Relaxed structures: NaBa3Ta2O9

In NaBa3Ta2O9, every Ba atom was replaced by Ca, Sr or Pb. Each began in the structure of NaBa3Ta2O9, and the atoms and the lattice relaxed within its symmetry.

NaBa3Ta2O9 (P-3m1), relaxed in HSE06:
{"group": "P-3m1", "cell": {"a": 5.878, "c": 7.323}, "sites": [["Ba", "1b", 0, 0, 0.5], ["Ba", "2d", "1/3", "2/3", 0.1556], ["Na", "1a", 0, 0, 0], ["O", "3f", 0, 0.5, 0.5], ["O", "6i", 0.1777, 0.3554, 0.8106], ["Ta", "2d", "1/3", "2/3", 0.6676]]}

NaCa3Ta2O9 (P-3m1), unstable to distortion according to a learned potential, relaxed in PBEsol:
{"group": "P-3m1", "cell": {"a": 5.666, "c": 7.045}, "sites": [["Ca", "1b", 0, 0, 0.5], ["Ca", "2d", "1/3", "2/3", 0.1186], ["Na", "1a", 0, 0, 0], ["O", "3f", 0, 0.5, 0.5], ["O", "6i", 0.1747, 0.3494, 0.8244], ["Ta", "2d", "1/3", "2/3", 0.6676]]}

NaCa3Ta2O9 (P-3m1), unstable to distortion according to a learned potential, relaxed in HSE06:
{"group": "P-3m1", "cell": {"a": 5.687, "c": 7.046}, "sites": [["Ca", "1b", 0, 0, 0.5], ["Ca", "2d", "1/3", "2/3", 0.1234], ["Na", "1a", 0, 0, 0], ["O", "3f", 0, 0.5, 0.5], ["O", "6i", 0.1753, 0.3505, 0.8228], ["Ta", "2d", "1/3", "2/3", 0.6681]]}

NaSr3Ta2O9 (P-3m1), unstable to distortion according to a learned potential, relaxed in PBEsol:
{"group": "P-3m1", "cell": {"a": 5.728, "c": 7.141}, "sites": [["Na", "1a", 0, 0, 0], ["O", "3f", 0, 0.5, 0.5], ["O", "6i", 0.1733, 0.3466, 0.8166], ["Sr", "1b", 0, 0, 0.5], ["Sr", "2d", "1/3", "2/3", 0.1535], ["Ta", "2d", "1/3", "2/3", 0.6708]]}

NaSr3Ta2O9 (P-3m1), unstable to distortion according to a learned potential, relaxed in HSE06:
{"group": "P-3m1", "cell": {"a": 5.754, "c": 7.164}, "sites": [["Na", "1a", 0, 0, 0], ["O", "3f", 0, 0.5, 0.5], ["O", "6i", 0.1745, 0.3491, 0.8154], ["Sr", "1b", 0, 0, 0.5], ["Sr", "2d", "1/3", "2/3", 0.1536], ["Ta", "2d", "1/3", "2/3", 0.6706]]}

NaPb3Ta2O9 (P-3m1), unstable to distortion according to a learned potential, relaxed in PBEsol:
{"group": "P-3m1", "cell": {"a": 5.779, "c": 7.125}, "sites": [["Na", "1a", 0, 0, 0], ["O", "3f", 0, 0.5, 0.5], ["O", "6i", 0.177, 0.3541, 0.8204], ["Pb", "1b", 0, 0, 0.5], ["Pb", "2d", "1/3", "2/3", 0.1191], ["Ta", "2d", "1/3", "2/3", 0.6618]]}

NaPb3Ta2O9 (P-3m1), unstable to distortion according to a learned potential, relaxed in HSE06:
{"group": "P-3m1", "cell": {"a": 5.808, "c": 7.119}, "sites": [["Na", "1a", 0, 0, 0], ["O", "3f", 0, 0.5, 0.5], ["O", "6i", 0.1788, 0.3576, 0.8207], ["Pb", "1b", 0, 0, 0.5], ["Pb", "2d", "1/3", "2/3", 0.1131], ["Ta", "2d", "1/3", "2/3", 0.6603]]}

NaCa3Ta2O9 (P-3m1), held on the lattice of NaBa3Ta2O9, relaxed in r2SCAN:
{"group": "P-3m1", "cell": {"a": 5.881, "c": 7.313}, "sites": [["Ca", "1b", 0, 0, 0.5], ["Ca", "2d", "1/3", "2/3", 0.0957], ["Na", "1a", 0, 0, 0], ["O", "3f", 0, 0.5, 0.5], ["O", "6i", 0.1811, 0.3621, 0.8204], ["Ta", "2d", "1/3", "2/3", 0.6616]]}

NaCa3Ta2O9 (P-3m1), held on the lattice of NaBa3Ta2O9, relaxed in PBEsol:
{"group": "P-3m1", "cell": {"a": 5.844, "c": 7.277}, "sites": [["Ca", "1b", 0, 0, 0.5], ["Ca", "2d", "1/3", "2/3", 0.0902], ["Na", "1a", 0, 0, 0], ["O", "3f", 0, 0.5, 0.5], ["O", "6i", 0.1807, 0.3614, 0.8218], ["Ta", "2d", "1/3", "2/3", 0.6605]]}

NaCa3Ta2O9 (P-3m1), held on the lattice of NaBa3Ta2O9, relaxed in HSE06:
{"group": "P-3m1", "cell": {"a": 5.878, "c": 7.323}, "sites": [["Ca", "1b", 0, 0, 0.5], ["Ca", "2d", "1/3", "2/3", 0.0903], ["Na", "1a", 0, 0, 0], ["O", "3f", 0, 0.5, 0.5], ["O", "6i", 0.1819, 0.3637, 0.8199], ["Ta", "2d", "1/3", "2/3", 0.6599]]}
